Relaxed structures: Ga2AlNP2

In Ga2AlNP2, one Al atom in 5 was replaced by Si, In or Hg. All runs used one cell of 30 atoms, in which the atoms and the lattice relaxed.

Ga2AlNP2 (I-4m2), relaxed in r2SCAN+D3(BJ):
{"group": "I-4m2", "cell": {"a": 3.632, "c": 15.302}, "sites": [["Al", "2b", 0, 0, 0.5], ["Ga", "4e", 0, 0, 0.186], ["N", "2c", 0, 0.5, 0.25], ["P", "4f", 0, 0.5, 0.5933]]}

Si substituting for Al in Ga2AlNP2 (I-4m2), 1 in 5, relaxed in r2SCAN:
{"group": "I-4", "cell": {"a": 8.129, "c": 15.398}, "sites": [["Al", "8g", 0.1019, 0.2012, 0.2521], ["Ga", "4f", 0, 0.5, 0.0643], ["Ga", "8g", 0.0973, 0.2011, 0.5632], ["Ga", "8g", 0.101, 0.2013, 0.9371], ["N", "2a", 0, 0, 0], ["N", "8g", 0.1008, 0.7, 0.4992], ["P", "4e", 0, 0, 0.3438], ["P", "8g", 0.0963, 0.7026, 0.1567], ["P", "8g", 0.0971, 0.6943, 0.8395], ["Si", "2d", 0, 0.5, 0.75]]}

Si substituting for Al in Ga2AlNP2 (I-4m2), 1 in 5, relaxed in PBEsol:
{"group": "I-4", "cell": {"a": 8.111, "c": 15.391}, "sites": [["Al", "8g", 0.1021, 0.2013, 0.2523], ["Ga", "4f", 0, 0.5, 0.0639], ["Ga", "8g", 0.0974, 0.2012, 0.5629], ["Ga", "8g", 0.1007, 0.2014, 0.9373], ["N", "2a", 0, 0, 0], ["N", "8g", 0.101, 0.7, 0.4992], ["P", "4e", 0, 0, 0.3441], ["P", "8g", 0.0959, 0.7029, 0.1564], ["P", "8g", 0.0973, 0.6944, 0.8397], ["Si", "2d", 0, 0.5, 0.75]]}

Si substituting for Al in Ga2AlNP2 (I-4m2), 1 in 5, relaxed in r2SCAN+D3(BJ):
{"group": "I-4", "cell": {"a": 8.097, "c": 15.33}, "sites": [["Al", "8g", 0.1019, 0.2012, 0.2522], ["Ga", "4f", 0, 0.5, 0.0641], ["Ga", "8g", 0.0975, 0.2011, 0.5631], ["Ga", "8g", 0.1009, 0.2013, 0.9372], ["N", "2a", 0, 0, 0], ["N", "8g", 0.1009, 0.7, 0.4992], ["P", "4e", 0, 0, 0.3439], ["P", "8g", 0.0963, 0.7027, 0.1566], ["P", "8g", 0.0972, 0.6944, 0.8396], ["Si", "2d", 0, 0.5, 0.75]]}

In substituting for Al in Ga2AlNP2 (I-4m2), 1 in 5, relaxed in r2SCAN:
{"group": "I-4", "cell": {"a": 8.196, "c": 15.45}, "sites": [["Al", "8g", 0.0947, 0.2006, 0.2496], ["Ga", "4f", 0, 0.5, 0.0637], ["Ga", "8g", 0.1011, 0.1981, 0.5635], ["Ga", "8g", 0.1018, 0.1988, 0.9368], ["In", "2d", 0, 0.5, 0.75], ["N", "2a", 0, 0, 0], ["N", "8g", 0.0978, 0.6997, 0.5007], ["P", "4e", 0, 0, 0.343], ["P", "8g", 0.1035, 0.6979, 0.1567], ["P", "8g", 0.1056, 0.7125, 0.8481]]}

In substituting for Al in Ga2AlNP2 (I-4m2), 1 in 5, relaxed in PBEsol:
{"group": "I-4", "cell": {"a": 8.177, "c": 15.439}, "sites": [["Al", "8g", 0.0945, 0.2007, 0.2496], ["Ga", "4f", 0, 0.5, 0.0634], ["Ga", "8g", 0.1011, 0.1982, 0.5632], ["Ga", "8g", 0.1019, 0.1989, 0.9371], ["In", "2d", 0, 0.5, 0.75], ["N", "2a", 0, 0, 0], ["N", "8g", 0.0978, 0.6997, 0.5007], ["P", "4e", 0, 0, 0.3433], ["P", "8g", 0.1035, 0.6978, 0.1564], ["P", "8g", 0.1054, 0.7125, 0.8481]]}

In substituting for Al in Ga2AlNP2 (I-4m2), 1 in 5, relaxed in r2SCAN+D3(BJ):
{"group": "I-4", "cell": {"a": 8.163, "c": 15.385}, "sites": [["Al", "8g", 0.0946, 0.2006, 0.2496], ["Ga", "4f", 0, 0.5, 0.0636], ["Ga", "8g", 0.1011, 0.1981, 0.5633], ["Ga", "8g", 0.1019, 0.1988, 0.937], ["In", "2d", 0, 0.5, 0.75], ["N", "2a", 0, 0, 0], ["N", "8g", 0.0977, 0.6997, 0.5007], ["P", "4e", 0, 0, 0.3431], ["P", "8g", 0.1036, 0.6978, 0.1566], ["P", "8g", 0.1056, 0.7126, 0.8482]]}

Hg substituting for Al in Ga2AlNP2 (I-4m2), 1 in 5, relaxed in r2SCAN:
{"group": "I-4", "cell": {"a": 8.131, "c": 15.64}, "sites": [["Al", "8g", 0.0992, 0.1991, 0.2493], ["Ga", "4f", 0, 0.5, 0.0639], ["Ga", "8g", 0.1015, 0.1983, 0.5635], ["Ga", "8g", 0.1016, 0.1989, 0.9372], ["Hg", "2d", 0, 0.5, 0.75], ["N", "2a", 0, 0, 0], ["N", "8g", 0.0971, 0.7, 0.5005], ["P", "4e", 0, 0, 0.3427], ["P", "8g", 0.1022, 0.6991, 0.1571], ["P", "8g", 0.1039, 0.7098, 0.8491]]}

Hg substituting for Al in Ga2AlNP2 (I-4m2), 1 in 5, relaxed in PBEsol:
{"group": "I-4", "cell": {"a": 8.106, "c": 15.643}, "sites": [["Al", "8g", 0.0993, 0.199, 0.2492], ["Ga", "4f", 0, 0.5, 0.0635], ["Ga", "8g", 0.1017, 0.1989, 0.9375], ["Ga", "8g", 0.1017, 0.1984, 0.5633], ["Hg", "2d", 0, 0.5, 0.75], ["N", "2a", 0, 0, 0], ["N", "8g", 0.0971, 0.7, 0.5005], ["P", "4e", 0, 0, 0.3429], ["P", "8g", 0.1022, 0.699, 0.1569], ["P", "8g", 0.1033, 0.709, 0.8489]]}

Hg substituting for Al in Ga2AlNP2 (I-4m2), 1 in 5, relaxed in r2SCAN+D3(BJ):
{"group": "I-4", "cell": {"a": 8.096, "c": 15.582}, "sites": [["Al", "8g", 0.0992, 0.1991, 0.2493], ["Ga", "4f", 0, 0.5, 0.0638], ["Ga", "8g", 0.1015, 0.1983, 0.5634], ["Ga", "8g", 0.1018, 0.199, 0.9374], ["Hg", "2d", 0, 0.5, 0.75], ["N", "2a", 0, 0, 0], ["N", "8g", 0.0971, 0.7, 0.5005], ["P", "4e", 0, 0, 0.3428], ["P", "8g", 0.1022, 0.6991, 0.157], ["P", "8g", 0.1038, 0.7098, 0.8492]]}
